Relaxed structures: WMoO6

One point defect at a time was put into WMoO6: Mo vacancy; W-on-Mo antisite; Mo-on-W antisite. The perfect cell has 32 atoms. Its lattice was held, and the atoms relaxed.

A neutral Mo vacancy in WMoO6 (Pm), 32-atom cell, relaxed in rev-vdW-DF2 (VASP):
31
Lattice="0 -7.4794 0 2.1698 -3.7397 7.0759 -7.6833 3.7397 0.042" pbc="T T T"
O -2.834 -1.92 0.32
O -6.856 2.014 0.433
O -2.916 -5.677 0.466
O -7.14 -1.198 0.702
O 0.347 -4.914 1.878
Mo -2.969 -1.944 2.003
Mo -3.168 -5.702 2.129
Mo -6.935 2.036 2.125
O -4.895 -5.748 2.324
O -4.646 -1.907 2.309
O -0.971 -1.984 2.438
O -2.714 -3.895 2.606
O -6.689 -0.05 2.641
O -2.657 -0.001 2.601
O -6.703 -3.776 2.765
O 1.072 -9.445 4.38
O -2.715 -5.679 4.412
O -2.765 -1.941 4.539
O -4.617 -3.854 4.716
O -4.599 -0.046 4.699
O -0.773 -7.559 4.844
O 1.111 -5.656 4.811
O -0.751 -3.818 4.82
W 1.257 -7.512 4.886
W -2.606 -7.542 5.006
W -2.565 -3.802 4.984
W 1.275 -3.762 5.028
O 1.219 -7.773 6.649
O -2.744 -7.433 6.711
O -2.727 -3.845 6.689
O 1.293 -3.516 6.723

A neutral W-on-Mo antisite in WMoO6 (Pm), 32-atom cell, relaxed in rev-vdW-DF2 (VASP):
32
Lattice="0 -7.4794 0 2.1698 -3.7397 7.0759 -7.6833 3.7397 0.042" pbc="T T T"
O -2.866 -5.61 0.404
O -6.722 -1.87 0.401
O -2.882 -1.87 0.414
O -6.708 1.87 0.421
Mo -2.961 -5.61 2.078
W -6.805 -1.87 2.111
Mo -2.979 -1.87 2.088
Mo -6.814 1.87 2.094
O -0.913 -5.61 2.341
O -0.889 -1.87 2.321
O -4.726 -5.61 2.352
O -4.749 -1.87 2.354
O -6.584 -3.743 2.637
O -2.751 -3.731 2.624
O -6.584 0.004 2.637
O -2.751 -0.009 2.624
O 1.096 -9.349 4.5
O -2.753 -5.61 4.519
O 1.093 -5.61 4.458
O -2.746 -1.87 4.506
O -0.757 -7.478 4.754
O -4.602 -3.734 4.788
O -0.757 -3.741 4.754
O -4.602 -0.006 4.788
W -2.575 -7.479 5.019
W 1.264 -7.479 5
W -2.575 -3.74 5.019
W 1.264 -3.74 5
O -2.63 -7.49 6.73
O 1.19 -7.452 6.71
O 1.19 -3.767 6.71
O -2.63 -3.729 6.73

A neutral Mo-on-W antisite in WMoO6 (Pm), 32-atom cell, relaxed in rev-vdW-DF2 (VASP):
32
Lattice="0 -7.4794 0 2.1698 -3.7397 7.0759 -7.6833 3.7397 0.042" pbc="T T T"
O -2.866 -5.6 0.412
O -2.866 -1.88 0.412
O -6.729 -1.844 0.433
O -6.729 1.844 0.433
Mo -2.984 -5.61 2.087
Mo -6.828 -1.871 2.109
Mo -2.984 -1.869 2.087
Mo -6.828 1.871 2.109
O -4.739 -5.612 2.349
O -0.9 -5.604 2.342
O -4.739 -1.868 2.349
O -0.9 -1.875 2.342
O -6.587 -3.74 2.612
O -2.751 -3.74 2.634
O -2.743 0 2.621
O -6.585 0 2.654
O 1.096 -9.344 4.481
O -2.755 -5.605 4.51
O 1.096 -5.614 4.481
O -2.755 -1.875 4.51
O -0.762 -7.479 4.759
O -4.612 -3.74 4.787
O -0.749 -3.74 4.754
O -4.592 0 4.768
W -2.566 -7.479 5.02
Mo 1.287 -7.479 5.003
W -2.556 -3.74 5.012
W 1.278 -3.74 4.984
O -2.645 -7.479 6.732
O 1.199 -7.479 6.68
O -2.632 -3.74 6.724
O 1.209 -3.74 6.697
